Trigonal LiHTaNbO6 from first principles

LiHTaNbO6 was modelled from Li2TaNbO6 (R-3; itself made from LiNbO3 by substitution) by replacing 50% of the Li by Na in an ordered pattern, then replacing Na by H.

The geometry is from PBEsol (VASP, 520 eV cutoff) under symmetry constraints. Single-point runs followed with the hybrid HSE06@PBE (GPAW). Values from the machine-learned potential SevenNet-0 follow a separate relaxation.

Computing times, on virtual CPUs of a shared server
Method | k-points | One run
PBEsol (VASP) | 6×6×6 | not given
SCAN (VASP) | 6×6×6 | not given
HSE06@PBE (GPAW) | 3×3×3 | 1.9 min on 2 CPUs
SevenNet-0 | n/a | under 1 s on 1 CPU
One run is the wall time to compute the 10-atom cell from scratch, at fixed geometry with those k-points, plus any analysis of its bands, orbitals and charges, which differs between methods.

A machine-learned potential finds that this structure, once disturbed, distorts and gains at least 187 meV per atom. The HSE06@PBE k-mesh misses a band edge, which was reached by a step of 0.46 eV along the PBEsol bands. In PBEsol, the valence edge lies off the points of symmetry and was only roughly located, which at times puts the hole mass 10% or more off.

Property | Method and value
Band gap (eV) | PBEsol gives 2.88, HSE06@PBE gives 4.84
Formation energy (eV/atom) | PBEsol gives −2.347, SevenNet-0 gives −2.234
Volume per atom (Å³) | PBEsol gives 9.58, SevenNet-0 gives 9.96
Harmonic-mean hole mass (m_e) | PBEsol gives 1.65

In PBEsol the gap is indirect; the valence edge is mainly O p; the conduction edge is mainly Nb d and Ta d.

At 0 K, SevenNet-0 finds it unstable, with imaginary vibration at the zone centre (down to 1611i cm⁻¹).

The crystal is trigonal (R3). Its primitive cell in extended XYZ format, in Å:
10
Lattice="2.4251 1.4001 4.7021 -2.4251 1.4001 4.7021 0 -2.8003 4.7021" pbc="T T T"
H 0 0 3.406
Li 0 0 11.219
O 1.529 0.098 5.803
O -0.85 1.275 5.803
O -1.694 0.047 8.094
O 0.888 1.444 8.094
O 0.806 -1.491 8.094
O -0.68 -1.373 5.803
Nb 0 0 7.107
Ta 0 0 0.057